Computed properties of AgAuAl2O4 (P-3m1)

This crystal was modelled from AgAlO2 (P63/mmc) by making a 2 + 2 superlattice of Ag and Au (0001) planes.

The geometry is from r2SCAN (VASP, 520 eV cutoff) under symmetry constraints. Single-point runs followed with the hybrid HSE06 (Quantum ESPRESSO).

Computing times, on virtual CPUs of a shared Intel Xeon server
Method | k-points | One run
r2SCAN (VASP) | 10×10×1 | not given
SCAN+rVV10 (VASP) | 10×10×1 | not given
HSE06 (Quantum ESPRESSO) | 5×5×1 | 17 min on 16 CPUs
One run is the wall time to compute the 16-atom cell from scratch, at fixed geometry with those k-points, plus any analysis of its bands, orbitals and charges, which differs between methods.

The HSE06 k-mesh misses a band edge, which was reached by a step of 0.08 eV along the r2SCAN bands. For the thermal conductivity, force constants were fitted to randomly displaced supercells, with k-meshes of their own, for the phonons' Boltzmann equation with three-phonon, four-phonon and isotope scattering. The crystal is perfect, ordered and at its 0 K volume, and conduction and scattering by electrons are left out. With r2SCAN or PBEsol, half of about 90 measured crystals came within a fifth and nine in ten within a factor of 2, not counting the softest and most anharmonic, for which no value is given. Where no program gave Born charges under r2SCAN, PBEsol's were used, which in eleven tests changed a value by up to 4%. A random alloy can conduct several times less than an ordered one, and tens of times less if its masses differ widely. A learned potential lacks long-range dipole forces, and is typically 10 to 25% from DFT.

{"space_group": "P-3m1 (No. 164)", "abc_angstrom": [2.89, 2.89, 24.484], "angles": [90, 90, 120], "sites": [["O", "2d", 0.6667, 0.3333, 0.2115], ["O", "2d", 0.3333, 0.6667, 0.2889], ["O", "2d", 0.6667, 0.3333, 0.0386], ["O", "2d", 0.3333, 0.6667, 0.4612], ["Al", "2c", 0, 0, 0.25], ["Al", "1a", 0, 0, 0], ["Al", "1b", 0, 0, 0.5], ["Au", "2d", 0.6667, 0.3333, 0.125], ["Ag", "2d", 0.3333, 0.6667, 0.3751]]}

At 0 K, r2SCAN finds no imaginary vibration at the zone centre, though PBEsol in the program VASP finds a vibration that is very soft or unstable.

Property | Method and value
Band gap (eV) | r2SCAN gives 0.71, HSE06 gives 1.43
Formation energy (eV/atom) | r2SCAN gives −2.183
Volume per atom (Å³) | r2SCAN gives 11.07
Mean lattice thermal conductivity at 300 K (W/(m K)) | r2SCAN gives 36.7

In r2SCAN the gap is indirect; the valence edge is mainly Au d and O p.